Relaxed structures: Al2NP

Biaxial strain was applied to Al2NP in the (0001) plane. Positive strain is tensile. Indices refer to the conventional cell of the ordered crystal (R3m). The atoms and the rest of the lattice relaxed, so that the only stress is the imposed one.

Al2NP (R3m), -1.5% biaxial strain in the (0001) plane, relaxed in PBE (Quantum ESPRESSO):
{"group": "R3m", "cell": {"a": 3.431, "c": 17.617}, "sites": [["Al", "3a", 0, 0, 0.5121], ["Al", "3a", 0, 0, 0.9841], ["N", "3a", 0, 0, 0.8756], ["P", "3a", 0, 0, 0.3783]]}

Al2NP (R3m), -0.75% biaxial strain in the (0001) plane, relaxed in PBE (Quantum ESPRESSO):
{"group": "R3m", "cell": {"a": 3.457, "c": 17.538}, "sites": [["Al", "3a", 0, 0, 0.512], ["Al", "3a", 0, 0, 0.9846], ["N", "3a", 0, 0, 0.8755], ["P", "3a", 0, 0, 0.3778]]}

Al2NP (R3m), +0.75% biaxial strain in the (0001) plane, relaxed in PBE (Quantum ESPRESSO):
{"group": "R3m", "cell": {"a": 3.509, "c": 17.426}, "sites": [["Al", "3a", 0, 0, 0.0148], ["Al", "3a", 0, 0, 0.4878], ["N", "3a", 0, 0, 0.1245], ["P", "3a", 0, 0, 0.623]]}

Al2NP (R3m), +1.5% biaxial strain in the (0001) plane, relaxed in PBE (Quantum ESPRESSO):
{"group": "R3m", "cell": {"a": 3.535, "c": 17.373}, "sites": [["Al", "3a", 0, 0, 0.0145], ["Al", "3a", 0, 0, 0.4877], ["N", "3a", 0, 0, 0.1245], ["P", "3a", 0, 0, 0.6233]]}

Al2NP (R3m), +1.5% biaxial strain in the (0001) plane, other dimensions held, relaxed in PBE (Quantum ESPRESSO):
{"group": "R3m", "cell": {"a": 3.535, "c": 17.48}, "sites": [["Al", "3a", 0, 0, 0.0146], ["Al", "3a", 0, 0, 0.4878], ["N", "3a", 0, 0, 0.1243], ["P", "3a", 0, 0, 0.6233]]}
